Monoclinic Ti2W3Ni from first principles

The starting structure is that of Ti (Fm-3m), with 1/2 of the Ti replaced by W and 1/6 of the Ti replaced by Ni in one ordered arrangement.

We optimised the atoms and lattice with plane-wave r2SCAN in our DFT code, keeping the symmetry. We then ran v2-sregTM (VASP) on the result. For comparison we relaxed it with the hybrid HSE06 (our DFT code) and PBEsol (our DFT code).

Computing times, on virtual CPUs of a shared AMD EPYC server
Method | k-points | One run
r2SCAN (our DFT code) | 9×9×8 | 2.5 min on 1 CPU
r2SCAN (VASP) | 9×9×8 | not given
PBEsol (our DFT code) | 9×9×8 | 88 s on 1 CPU
v2-sregTM (VASP) | 9×9×8 | not given
r2SCAN (our DFT code, second run) | 9×9×8 | 1.7 min on 1 CPU
HSE06 (our DFT code) | 7×7×7 | 1.9 min on 4 CPUs
One run is the wall time to compute the 6-atom cell from scratch, at fixed geometry with those k-points, plus any analysis of its bands, orbitals and charges, which differs between methods.

A machine-learned potential finds that this structure, once disturbed, distorts and gains at least 122 meV per atom. The properties listed below are for a state with no moment on Ni. HSE06 tends to make a metal's bands too wide and its moments too large, so a GGA is often nearer to measurement. v2-sregTM is a simplified and regularised form of Tao and Mo's meta-GGA. The density of states is a broadened average over interpolated bands, and can be 20% or more from the value at the Fermi level itself. The k-mesh alone can make changes of about 3% in the density of states, so its trend here is hardly resolved.

Monoclinic, C2 (No. 5), with a = 5.247 Å, b = 8.017 Å, c = 5.054 Å, β = 119.7°
Ti 2b (0, 0.527, 1/2), 2b (0, 0.186, 1/2)
Ni 2a (0, 0.642, 0)
W 2a (0, 0.976, 0), 2b (0, 0.855, 1/2), 2a (0, 0.315, 0)

Property | r2SCAN | HSE06 | PBEsol | v2-sregTM
Formation energy (eV/atom) | 0.177 | 0.228 | 0.145 | n/a
Volume per atom (Å³) | 15.39 | 15.36 | 15.11 | n/a
Density of states at E_F (states/eV per atom) | 0.82 | 0.51 | 0.96 | 0.90
Highest phonon at Γ (cm⁻¹) | n/a | n/a | 288 | n/a

It has no band gap in r2SCAN, and the states at the Fermi level are mainly W d and Ti d. It has none in HSE06 either.

At 0 K, PBEsol finds it unstable against strain. The machine-learned potential MACE-MPA-0 relaxes the crystal into a higher symmetry, or very nearly so. In r2SCAN it is unstable against its elements.